Relaxed structures: Hf3NbN

In Hf3NbN, every Hf atom was replaced by Ti, Zr or Sn. Each began in the structure of Hf3NbN, and the atoms and the lattice relaxed within its symmetry.

Hf3NbN (Pm-3m), relaxed in revTPSS (VASP):
{"group": "Pm-3m", "cell": {"a": 4.419}, "sites": [["Hf", "3c", 0, 0.5, 0.5], ["N", "1b", 0.5, 0.5, 0.5], ["Nb", "1a", 0, 0, 0]]}

Hf3NbN (Pm-3m), relaxed in MS0 (VASP):
{"group": "Pm-3m", "cell": {"a": 4.416}, "sites": [["Hf", "3c", 0, 0.5, 0.5], ["N", "1b", 0.5, 0.5, 0.5], ["Nb", "1a", 0, 0, 0]]}

Ti3NbN (Pm-3m), relaxed in PBEsol (VASP):
{"group": "Pm-3m", "cell": {"a": 4.131}, "sites": [["N", "1b", 0.5, 0.5, 0.5], ["Nb", "1a", 0, 0, 0], ["Ti", "3c", 0, 0.5, 0.5]]}

Ti3NbN (Pm-3m), relaxed in revTPSS (VASP):
{"group": "Pm-3m", "cell": {"a": 4.155}, "sites": [["N", "1b", 0.5, 0.5, 0.5], ["Nb", "1a", 0, 0, 0], ["Ti", "3c", 0, 0.5, 0.5]]}

Ti3NbN (Pm-3m), relaxed in MS0 (VASP):
{"group": "Pm-3m", "cell": {"a": 4.174}, "sites": [["N", "1b", 0.5, 0.5, 0.5], ["Nb", "1a", 0, 0, 0], ["Ti", "3c", 0, 0.5, 0.5]]}

Zr3NbN (Pm-3m), relaxed in r2SCAN (VASP) (doubtful: two programs disagree under PBEsol):
{"group": "Pm-3m", "cell": {"a": 4.5}, "sites": [["N", "1b", 0.5, 0.5, 0.5], ["Nb", "1a", 0, 0, 0], ["Zr", "3c", 0, 0.5, 0.5]]}

Zr3NbN (Pm-3m), relaxed in PBEsol (VASP) (doubtful: two programs disagree under PBEsol):
{"group": "Pm-3m", "cell": {"a": 4.455}, "sites": [["N", "1b", 0.5, 0.5, 0.5], ["Nb", "1a", 0, 0, 0], ["Zr", "3c", 0, 0.5, 0.5]]}

Zr3NbN (Pm-3m), relaxed in revTPSS (VASP):
{"group": "Pm-3m", "cell": {"a": 4.48}, "sites": [["N", "1b", 0.5, 0.5, 0.5], ["Nb", "1a", 0, 0, 0], ["Zr", "3c", 0, 0.5, 0.5]]}

Zr3NbN (Pm-3m), relaxed in MS0 (VASP):
{"group": "Pm-3m", "cell": {"a": 4.491}, "sites": [["N", "1b", 0.5, 0.5, 0.5], ["Nb", "1a", 0, 0, 0], ["Zr", "3c", 0, 0.5, 0.5]]}

Sn3NbN (Pm-3m), unstable to distortion according to a learned potential, relaxed in PBEsol (VASP):
{"group": "Pm-3m", "cell": {"a": 4.558}, "sites": [["N", "1b", 0.5, 0.5, 0.5], ["Nb", "1a", 0, 0, 0], ["Sn", "3c", 0, 0.5, 0.5]]}

Sn3NbN (Pm-3m), unstable to distortion according to a learned potential, relaxed in WC (GPAW):
{"group": "Pm-3m", "cell": {"a": 4.56}, "sites": [["N", "1b", 0.5, 0.5, 0.5], ["Nb", "1a", 0, 0, 0], ["Sn", "3c", 0, 0.5, 0.5]]}

Sn3NbN (Pm-3m), unstable to distortion according to a learned potential, relaxed in revTPSS (VASP):
{"group": "Pm-3m", "cell": {"a": 4.559}, "sites": [["N", "1b", 0.5, 0.5, 0.5], ["Nb", "1a", 0, 0, 0], ["Sn", "3c", 0, 0.5, 0.5]]}

Sn3NbN (Pm-3m), unstable to distortion according to a learned potential, relaxed in MS0 (VASP):
{"group": "Pm-3m", "cell": {"a": 4.561}, "sites": [["N", "1b", 0.5, 0.5, 0.5], ["Nb", "1a", 0, 0, 0], ["Sn", "3c", 0, 0.5, 0.5]]}

Ti3NbN (Pm-3m), held on the lattice of Hf3NbN, relaxed in r2SCAN (VASP):
{"group": "Pm-3m", "cell": {"a": 4.436}, "sites": [["N", "1b", 0.5, 0.5, 0.5], ["Nb", "1a", 0, 0, 0], ["Ti", "3c", 0, 0.5, 0.5]]}

Ti3NbN (Pm-3m), held on the lattice of Hf3NbN, relaxed in PBEsol (VASP):
{"group": "Pm-3m", "cell": {"a": 4.403}, "sites": [["N", "1b", 0.5, 0.5, 0.5], ["Nb", "1a", 0, 0, 0], ["Ti", "3c", 0, 0.5, 0.5]]}

Ti3NbN (Pm-3m), held on the lattice of Hf3NbN, relaxed in revTPSS (VASP):
{"group": "Pm-3m", "cell": {"a": 4.419}, "sites": [["N", "1b", 0.5, 0.5, 0.5], ["Nb", "1a", 0, 0, 0], ["Ti", "3c", 0, 0.5, 0.5]]}

Ti3NbN (Pm-3m), held on the lattice of Hf3NbN, relaxed in MS0 (VASP):
{"group": "Pm-3m", "cell": {"a": 4.416}, "sites": [["N", "1b", 0.5, 0.5, 0.5], ["Nb", "1a", 0, 0, 0], ["Ti", "3c", 0, 0.5, 0.5]]}
